Relaxed structures: Sc2Mn3Fe

In Sc2Mn3Fe, every Mn atom was replaced by V, Co or Hf. Each began in the structure of Sc2Mn3Fe, and the atoms and the lattice relaxed within its symmetry.

Sc2Mn3Fe (P63/mmc), spin-polarized, relaxed in SOGGA (VASP):
{"group": "P6_3/mmc", "cell": {"a": 4.749, "c": 8.121}, "sites": [["Fe", "2a", 0, 0, 0], ["Mn", "6h", 0.17, 0.3401, 0.75], ["Sc", "4f", "1/3", "2/3", 0.0632]]}

Sc2Mn3Fe (P63/mmc), spin-polarized, relaxed in HSE06 (our DFT code) (doubtful):
{"group": "P6_3/mmc", "cell": {"a": 5.421, "c": 8.924}, "sites": [["Fe", "2a", 0, 0, 0], ["Mn", "6h", 0.1636, 0.3272, 0.75], ["Sc", "4f", "1/3", "2/3", 0.0588]]}

Sc2V3Fe (P63/mmc), unstable to distortion according to a learned potential, relaxed in r2SCAN (our DFT code):
{"group": "P6_3/mmc", "cell": {"a": 5.279, "c": 7.824}, "sites": [["Fe", "2a", 0, 0, 0], ["Sc", "4f", "1/3", "2/3", 0.0612], ["V", "6h", 0.1643, 0.3286, 0.75]]}

Sc2V3Fe (P63/mmc), unstable to distortion according to a learned potential, relaxed in HSE06 (our DFT code):
{"group": "P6_3/mmc", "cell": {"a": 5.284, "c": 7.752}, "sites": [["Fe", "2a", 0, 0, 0], ["Sc", "4f", "1/3", "2/3", 0.0621], ["V", "6h", 0.1634, 0.3269, 0.75]]}

Sc2Co3Fe (P63/mmc), spin-polarized, relaxed in r2SCAN (our DFT code) (doubtful):
{"group": "P6_3/mmc", "cell": {"a": 4.957, "c": 7.905}, "sites": [["Co", "6h", 0.17, 0.34, 0.75], ["Fe", "2a", 0, 0, 0], ["Sc", "4f", "1/3", "2/3", 0.0609]]}

Sc2Co3Fe (P63/mmc), spin-polarized, relaxed in HSE06 (our DFT code) (doubtful):
{"group": "P6_3/mmc", "cell": {"a": 5.129, "c": 7.811}, "sites": [["Co", "6h", 0.1667, 0.3335, 0.75], ["Fe", "2a", 0, 0, 0], ["Sc", "4f", "1/3", "2/3", 0.049]]}

Sc2Hf3Fe (P63/mmc), relaxed in SOGGA (VASP):
{"group": "P6_3/mmc", "cell": {"a": 5.99, "c": 7.745}, "sites": [["Fe", "2a", 0, 0, 0], ["Hf", "6h", 0.163, 0.326, 0.75], ["Sc", "4f", "1/3", "2/3", 0.0669]]}

Sc2Hf3Fe (P63/mmc), relaxed in r2SCAN (our DFT code):
{"group": "P6_3/mmc", "cell": {"a": 6.079, "c": 7.829}, "sites": [["Fe", "2a", 0, 0, 0], ["Hf", "6h", 0.1624, 0.3247, 0.75], ["Sc", "4f", "1/3", "2/3", 0.067]]}

Sc2Hf3Fe (P63/mmc), relaxed in HSE06 (our DFT code):
{"group": "P6_3/mmc", "cell": {"a": 6.089, "c": 7.914}, "sites": [["Fe", "2a", 0, 0, 0], ["Hf", "6h", 0.1626, 0.3251, 0.75], ["Sc", "4f", "1/3", "2/3", 0.0685]]}

Sc2V3Fe (P63/mmc), held on the lattice of Sc2Mn3Fe, relaxed in PBEsol (our DFT code):
{"group": "P6_3/mmc", "cell": {"a": 4.754, "c": 8.135}, "sites": [["Fe", "2a", 0, 0, 0], ["Sc", "4f", "1/3", "2/3", 0.0599], ["V", "6h", 0.1674, 0.3348, 0.75]]}

Sc2V3Fe (P63/mmc), held on the lattice of Sc2Mn3Fe, relaxed in r2SCAN (our DFT code):
{"group": "P6_3/mmc", "cell": {"a": 4.852, "c": 8.298}, "sites": [["Fe", "2a", 0, 0, 0], ["Sc", "4f", "1/3", "2/3", 0.0602], ["V", "6h", 0.1654, 0.3308, 0.75]]}

Sc2V3Fe (P63/mmc), held on the lattice of Sc2Mn3Fe, relaxed in HSE06 (our DFT code):
{"group": "P6_3/mmc", "cell": {"a": 5.42, "c": 8.925}, "sites": [["Fe", "2a", 0, 0, 0], ["Sc", "4f", "1/3", "2/3", 0.064], ["V", "6h", 0.1517, 0.3033, 0.75]]}
